Relaxed structures: SnTe

In SnTe, one Sn atom in 16 was replaced by Na, Zr or Ru. All runs used one cell of 32 atoms, in which the atoms and the lattice relaxed.

SnTe (Fm-3m), relaxed in HISS:
{"group": "Fm-3m", "cell": {"a": 6.346}, "sites": [["Sn", "4a", 0, 0, 0], ["Te", "4b", 0, 0, 0.5]]}

Na substituting for Sn in SnTe (Fm-3m), 1 in 16, relaxed in r2SCAN:
{"group": "Im-3m", "cell": {"a": 12.7}, "sites": [["Na", "2a", 0, 0, 0], ["Sn", "6b", 0, 0, 0.5], ["Sn", "24h", 0, 0.2489, 0.2489], ["Te", "8c", 0.25, 0.25, 0.25], ["Te", "12d", 0, 0.25, 0.5], ["Te", "12e", 0, 0, 0.2518]]}

Na substituting for Sn in SnTe (Fm-3m), 1 in 16, relaxed in PBEsol:
{"group": "Im-3m", "cell": {"a": 12.546}, "sites": [["Na", "2a", 0, 0, 0], ["Sn", "6b", 0, 0, 0.5], ["Sn", "24h", 0, 0.249, 0.249], ["Te", "8c", 0.25, 0.25, 0.25], ["Te", "12d", 0, 0.25, 0.5], ["Te", "12e", 0, 0, 0.2519]]}

Na substituting for Sn in SnTe (Fm-3m), 1 in 16, relaxed in r2SCAN+rVV10:
{"group": "Im-3m", "cell": {"a": 12.62}, "sites": [["Na", "2a", 0, 0, 0], ["Sn", "6b", 0, 0, 0.5], ["Sn", "24h", 0, 0.2489, 0.2489], ["Te", "8c", 0.25, 0.25, 0.25], ["Te", "12d", 0, 0.25, 0.5], ["Te", "12e", 0, 0, 0.2513]]}

Na substituting for Sn in SnTe (Fm-3m), 1 in 16, relaxed in HSE06:
{"group": "Im-3m", "cell": {"a": 12.667}, "sites": [["Na", "2a", 0, 0, 0], ["Sn", "6b", 0, 0, 0.5], ["Sn", "24h", 0, 0.2486, 0.2486], ["Te", "8c", 0.25, 0.25, 0.25], ["Te", "12d", 0, 0.25, 0.5], ["Te", "12e", 0, 0, 0.2518]]}

Zr substituting for Sn in SnTe (Fm-3m), 1 in 16, spin-polarized, relaxed in r2SCAN (doubtful: the run may have ended in a false, metastable or unconverged electronic or spin state):
{"group": "Im-3m", "cell": {"a": 12.7}, "sites": [["Sn", "6b", 0, 0, 0.5], ["Sn", "24h", 0, 0.2501, 0.2501], ["Te", "8c", 0.25, 0.25, 0.25], ["Te", "12d", 0, 0.25, 0.5], ["Te", "12e", 0, 0, 0.2371], ["Zr", "2a", 0, 0, 0]]}

Zr substituting for Sn in SnTe (Fm-3m), 1 in 16, spin-polarized, relaxed in PBEsol (doubtful):
{"group": "Im-3m", "cell": {"a": 12.541}, "sites": [["Sn", "6b", 0, 0, 0.5], ["Sn", "24h", 0, 0.2501, 0.2501], ["Te", "8c", 0.25, 0.25, 0.25], ["Te", "12d", 0, 0.25, 0.5], ["Te", "12e", 0, 0, 0.2357], ["Zr", "2a", 0, 0, 0]]}

Zr substituting for Sn in SnTe (Fm-3m), 1 in 16, spin-polarized, relaxed in r2SCAN+rVV10:
{"group": "Im-3m", "cell": {"a": 12.623}, "sites": [["Sn", "6b", 0, 0, 0.5], ["Sn", "24h", 0, 0.2502, 0.2502], ["Te", "8c", 0.25, 0.25, 0.25], ["Te", "12d", 0, 0.25, 0.5], ["Te", "12e", 0, 0, 0.2376], ["Zr", "2a", 0, 0, 0]]}

Ru substituting for Sn in SnTe (Fm-3m), 1 in 16, relaxed in r2SCAN:
{"group": "R3m", "cell": {"a": 17.817, "c": 11.038}, "sites": [["Ru", "3a", 0, 0, 0.9981], ["Sn", "9b", 0.0833, 0.1666, 0.6692], ["Sn", "9b", 0.1641, 0.0821, 0.3304], ["Sn", "9b", 0.1719, 0.3438, 0.3557], ["Sn", "18c", 0.0012, 0.2495, 0.0054], ["Te", "3a", 0, 0, 0.4952], ["Te", "9b", 0.0001, 0.5001, 0.4965], ["Te", "9b", 0.0709, 0.1418, 0.1365], ["Te", "9b", 0.151, 0.0755, 0.8414], ["Te", "18c", 0.001, 0.2512, 0.4958]]}

Ru substituting for Sn in SnTe (Fm-3m), 1 in 16, relaxed in PBEsol:
{"group": "R3m", "cell": {"a": 17.613, "c": 10.796}, "sites": [["Ru", "3a", 0, 0, 0.9966], ["Sn", "9b", 0.0834, 0.1667, 0.6666], ["Sn", "9b", 0.1647, 0.0824, 0.3294], ["Sn", "9b", 0.1716, 0.3432, 0.3452], ["Sn", "18c", 0.0005, 0.2489, 0.0011], ["Te", "3a", 0, 0, 0.4996], ["Te", "9b", 0.0711, 0.1422, 0.1397], ["Te", "9b", 0.1483, 0.0742, 0.8491], ["Te", "9b", 0.1667, 0.3334, 0.8333], ["Te", "18c", 0.0003, 0.2503, 0.4995]]}

Ru substituting for Sn in SnTe (Fm-3m), 1 in 16, relaxed in r2SCAN+rVV10:
{"group": "R3m", "cell": {"a": 17.717, "c": 10.906}, "sites": [["Ru", "3a", 0, 0, 0.9974], ["Sn", "9b", 0.0832, 0.1664, 0.6674], ["Sn", "9b", 0.1648, 0.0824, 0.3297], ["Sn", "9b", 0.1713, 0.3426, 0.3499], ["Sn", "18c", 0.0013, 0.2492, 0.0028], ["Te", "3a", 0, 0, 0.4972], ["Te", "9b", 0.0714, 0.1428, 0.1386], ["Te", "9b", 0.1512, 0.0756, 0.8435], ["Te", "9b", 0.1667, 0.3334, 0.8313], ["Te", "18c", 0.0005, 0.2507, 0.4977]]}

Ru substituting for Sn in SnTe (Fm-3m), 1 in 16, relaxed in HSE06:
{"group": "R3m", "cell": {"a": 17.782, "c": 11.065}, "sites": [["Ru", "3a", 0, 0, 0.9961], ["Sn", "9b", 0.0838, 0.1677, 0.6707], ["Sn", "9b", 0.1622, 0.0811, 0.33], ["Sn", "9b", 0.1722, 0.3444, 0.3584], ["Sn", "18c", 0.0844, 0.4175, 0.6733], ["Te", "3a", 0, 0, 0.4914], ["Te", "9b", 0.0004, 0.5002, 0.4932], ["Te", "9b", 0.0707, 0.1414, 0.1354], ["Te", "9b", 0.1501, 0.075, 0.841], ["Te", "18c", 0.0018, 0.2519, 0.4942]]}

Ru substituting for Sn in SnTe (Fm-3m), 1 in 16, relaxed in HISS:
{"group": "R3m", "cell": {"a": 17.662, "c": 11.271}, "sites": [["Ru", "3a", 0, 0, 0.9964], ["Sn", "9b", 0.0834, 0.1667, 0.6776], ["Sn", "9b", 0.1636, 0.0818, 0.3366], ["Sn", "9b", 0.1702, 0.3404, 0.3604], ["Sn", "18c", 0.0006, 0.249, 0.0122], ["Te", "3a", 0, 0, 0.4853], ["Te", "9b", 0.0003, 0.5002, 0.4877], ["Te", "9b", 0.0725, 0.1449, 0.134], ["Te", "9b", 0.1502, 0.0751, 0.8364], ["Te", "18c", 0.0002, 0.2506, 0.4895]]}
